Cs2AuI (R3m)

The starting structure is a calculated one from the Alexandria database (agm005119180).

How was it computed?
We optimised the atoms and lattice with plane-wave HSE06 in VASP, keeping the symmetry. For comparison we relaxed it with r2SCAN (VASP) and the machine-learned potential PET-MAD-S 1.6.

Computing times, on virtual CPUs of a shared Intel Xeon server
Method | k-points | One run
HSE06 (VASP) | 3×3×3 | not given
r2SCAN (VASP) | 7×7×7 | not given
rSCAN (GPAW) | 7×7×7 | 8.1 min on 4 CPUs
SCAN+rVV10 (VASP) | 7×7×7 | not given
RS-DDH (VASP) | 4×4×4 | not given
PET-MAD-S 1.6 | n/a | under 1 s on 1 CPU
One run is the wall time to compute the 4-atom cell from scratch, at fixed geometry with those k-points, plus any analysis of its bands, orbitals and charges, which differs between methods. One run of RS-DDH (VASP) leaves out the run for its permittivity. Semilocal runs correct the energies, forces and stresses of HSE06 (VASP) for a coarse k-mesh, and a single run's time leaves them out.

Spin-orbit coupling is left out of the properties listed below, though the crystal holds I. The formation energy's elemental references include the I2 molecule. The HSE06 k-mesh is coarse, which can put its gap about 0.05 eV off.

Where are the atoms?
The crystal is trigonal (R3m). Its primitive cell in JSON:
{"lattice_angstrom": [[-5.2828, 0.0, 0.0], [2.6414, -4.575, 0.0], [2.6414, 1.525, 9.1929]], "species": ["I", "Cs", "Cs", "Au"], "fractional": [[0.1582, 0.5791, 0.7373], [0.9992, 0.9996, 0.9987], [0.6495, 0.8248, 0.4743], [0.8239, 0.412, 0.2359]]}

What does the calculation predict?
Band gap (eV): HSE06 gives 3.44, r2SCAN gives 3.30
Formation energy (eV/atom): HSE06 gives −0.988, r2SCAN gives −1.085, PET-MAD-S 1.6 gives −1.078
Volume per atom (Å³): HSE06 gives 55.55, r2SCAN gives 53.40, PET-MAD-S 1.6 gives 52.12
Bulk modulus (GPa): PET-MAD-S 1.6 gives 9
Harmonic-mean electron mass (m_e): r2SCAN gives 0.419

The hybrid RS-DDH in the program VASP disagrees on the band gap, giving 4.46 eV.

What is known of its stability?
At 0 K, PBEsol in the program Quantum ESPRESSO finds no imaginary vibration at the zone centre.